Computed properties of PbHg5S3Se3 (Cm)

PbHg5S3Se3 was built from PbCd5S3Se3 (Cm; itself made from CdSe by substitution) by replacing Cd by Hg.

Method
r2SCAN: meta-GGA DFT (VASP), gave the structure
r2SCAN0: hybrid DFT (VASP), at the r2SCAN geometry
PBEsol: plane-wave DFT (Quantum ESPRESSO), relaxed for itself

Computing times, on virtual CPUs of a shared Intel Xeon server
Method | k-points | One run
r2SCAN (VASP) | 7×7×3 | not given
PBEsol (Quantum ESPRESSO) | 7×7×3 | 4 min on 8 CPUs
LAK (VASP) | 7×7×3 | not given
r2SCAN0 (VASP) | 4×4×2 | not given
One run is the wall time to compute the 12-atom cell from scratch, at fixed geometry with those k-points, plus any analysis of its bands, orbitals and charges, which differs between methods.

Spin-orbit coupling is left out of the properties listed below, though the crystal holds Hg and Pb. The formation energy's elemental references include the S8 molecule.

Structure
data_PbHg5S3Se3
_symmetry_space_group_name_H-M 'Cm'
_symmetry_Int_Tables_number 8
_cell_length_a 15.635
_cell_length_b 4.325
_cell_length_c 10.51
_cell_angle_alpha 90
_cell_angle_beta 101.6
_cell_angle_gamma 90
loop_
_atom_site_label
_atom_site_fract_x
_atom_site_fract_y
_atom_site_fract_z
S1 0.8284 0 0.785
S2 0.5371 0 0.1709
S3 0.9073 0 0.4265
Se1 0.255 0 0.0947
Se2 0.1775 0 0.4841
Se3 0.5587 0 0.768
Hg1 0.7123 0 0.9372
Hg2 0.4142 0 0.2926
Hg3 0.1247 0 0.2273
Hg4 0.0451 0 0.6137
Hg5 0.7752 0 0.5369
Pb1 0.4162 0 0.9115

Pb has 3 S at 2.76 to 2.99 and 1 Se at 2.93 Å.

Stability
At 0 K, the machine-learned potential PET-MAD-S 1.6+D3(BJ) finds it unstable against strain.

Properties
Band gap (eV): r2SCAN gives 0.19, r2SCAN0 gives 1.31, PBEsol gives 0.00
Formation energy (eV/atom): r2SCAN gives −0.243, PBEsol gives −0.191
Volume per atom (Å³): r2SCAN gives 29.01, PBEsol gives 28.10